Relaxed structures: W5Ni

In W5Ni at 7.5 GPa, every W atom was replaced by Fe or Mo. Each began in the structure of W5Ni, and the atoms and the lattice relaxed at 7.5 GPa within its symmetry.

W5Ni (Cmmm), at 7.5 GPa, relaxed in PBE (SIESTA):
{"group": "Cmmm", "cell": {"a": 3.218, "b": 12.921, "c": 4.341}, "sites": [["Ni", "2a", 0, 0, 0], ["W", "2c", 0, 0.5, 0.5], ["W", "4i", 0, 0.3364, 0], ["W", "4j", 0, 0.1624, 0.5]]}

Fe5Ni (Cmmm), at 7.5 GPa, spin-polarized, relaxed in PBEsol (VASP):
{"group": "Cmmm", "cell": {"a": 2.818, "b": 11.636, "c": 3.894}, "sites": [["Fe", "2c", 0, 0.5, 0.5], ["Fe", "4i", 0, 0.3324, 0], ["Fe", "4j", 0, 0.1656, 0.5], ["Ni", "2a", 0, 0, 0]]}

Fe5Ni (Cmmm), at 7.5 GPa, spin-polarized, relaxed in PBE (SIESTA):
{"group": "Cmmm", "cell": {"a": 2.859, "b": 11.943, "c": 3.996}, "sites": [["Fe", "2c", 0, 0.5, 0.5], ["Fe", "4i", 0, 0.333, 0], ["Fe", "4j", 0, 0.1659, 0.5], ["Ni", "2a", 0, 0, 0]]}

Mo5Ni (Cmmm), at 7.5 GPa, relaxed in PBEsol (VASP):
{"group": "Cmmm", "cell": {"a": 3.167, "b": 12.656, "c": 4.259}, "sites": [["Mo", "2c", 0, 0.5, 0.5], ["Mo", "4i", 0, 0.3351, 0], ["Mo", "4j", 0, 0.1609, 0.5], ["Ni", "2a", 0, 0, 0]]}

Mo5Ni (Cmmm), at 7.5 GPa, relaxed in PBE (SIESTA):
{"group": "Cmmm", "cell": {"a": 3.19, "b": 12.832, "c": 4.311}, "sites": [["Mo", "2c", 0, 0.5, 0.5], ["Mo", "4i", 0, 0.3349, 0], ["Mo", "4j", 0, 0.1613, 0.5], ["Ni", "2a", 0, 0, 0]]}
